Relaxed structures: BAlAsSb

Films of BAlAsSb with (11-20) faces were cut to different thicknesses. Each has the bulk's composition, and bare surfaces. The in-plane lattice was held at the bulk's, and all atoms relaxed.

The (11-20) surface of BAlAsSb (R3m), 3.8 Å film, relaxed in PBEsol (GPAW):
8
Lattice="6.8019 0.0013 0 -2.1656 6.2831 0 0 0 14.9193" pbc="T T F"
As -0.642 5.463 6.161
Sb 3.409 2.146 6.479
B 3.113 0.016 7.088
Al 5.635 3.372 7.312
Al 6.718 0.23 7.607
B 2.03 3.158 7.832
Sb 2.326 5.288 8.44
As 0.44 2.322 8.758

The (11-20) surface of BAlAsSb (R3m), 5.8 Å film, relaxed in PBEsol (GPAW):
12
Lattice="6.8019 0.0013 0 -2.1656 6.2831 0 0 0 16.8386" pbc="T T F"
As -0.776 5.602 6.157
Sb 3.335 2.112 6.806
Al -1.111 3.369 6.887
B 2.774 0.012 7.552
As 0.411 2.328 8.419
B 2.234 3.225 8.419
Sb 2.509 5.397 8.419
Al -1.627 6.137 8.419
B 2.774 0.012 9.287
Sb 3.335 2.112 10.033
Al -1.111 3.369 9.951
As -0.776 5.602 10.681

The (11-20) surface of BAlAsSb (R3m), 7.7 Å film, relaxed in PBEsol (GPAW):
16
Lattice="6.8019 0.0013 0 -2.1656 6.2831 0 0 0 18.758" pbc="T T F"
As -0.767 5.615 6.08
Sb 3.196 2.265 6.497
B 3.067 0.051 6.961
Al 5.596 3.366 6.969
Al -1.936 6.207 8.19
Sb 2.285 5.367 8.414
As 0.34 2.337 8.519
B 2.28 3.072 8.475
As -0.743 5.478 10.239
Sb 3.368 2.225 10.344
B 1.197 6.213 10.283
Al -0.853 3.065 10.567
Al 6.679 0.224 11.789
B 1.984 3.192 11.796
Sb 2.113 5.407 12.261
As 0.316 2.473 12.678
